Trigonal PbTiNAs from first principles

The starting structure is that of InN (P6_3mc), with In replaced by equal parts of Pb and Ti and half of the N replaced by As in one ordered arrangement.

The geometry is from PBE (VASP, 520 eV cutoff) under symmetry constraints. Single-point runs followed with r2SCAN (VASP). Values from the machine-learned potential PET-OMat-S follow a separate relaxation.

Computing times, on virtual CPUs of a shared server
Method | k-points | One run
PBE (VASP) | 14×14×5 | 3.3 min on 1 CPU
r2SCAN (VASP) | 14×14×5 | 7.2 min on 1 CPU
PET-OMat-S | n/a | under 1 s on 1 CPU
One run is the wall time to compute the 4-atom cell from scratch, at fixed geometry with those k-points, plus any analysis of its bands, orbitals and charges, which differs between methods.

A machine-learned potential finds that this structure, once disturbed, distorts and gains at least 120 meV per atom. The density of states is a broadened average over interpolated bands, and can be 20% or more from the value at the Fermi level itself. The Fermi velocity is from interpolated bands, which at times puts it 10 to 20% too low.

Trigonal, P3m1 (No. 156), with a = 3.287 Å, c = 8.535 Å
N 1a (0, 0, 0.423)
Ti 1b (1/3, 2/3, 0.474)
As 1b (1/3, 2/3, 0.774)
Pb 1a (0, 0, 0.089)

Property | Method and value
Formation energy (eV/atom) | PBE gives −0.435, PET-OMat-S gives −0.431
Volume per atom (Å³) | PBE gives 19.97, PET-OMat-S gives 20.03
Density of states at E_F (states/eV per atom) | PBE gives 0.46, r2SCAN gives 0.42
Mean Fermi velocity (10⁵ m/s) | PBE gives 6.9, r2SCAN gives 7.6

It has no band gap in PBE, and the states at the Fermi level are mainly Ti d and As p. Local-orbital LDA in the program CP2K disagrees on the formation energy, giving −0.611 eV/atom.

At 0 K, PET-OMat-S finds it unstable, with imaginary vibration in a supercell of 64 atoms (down to 113i cm⁻¹).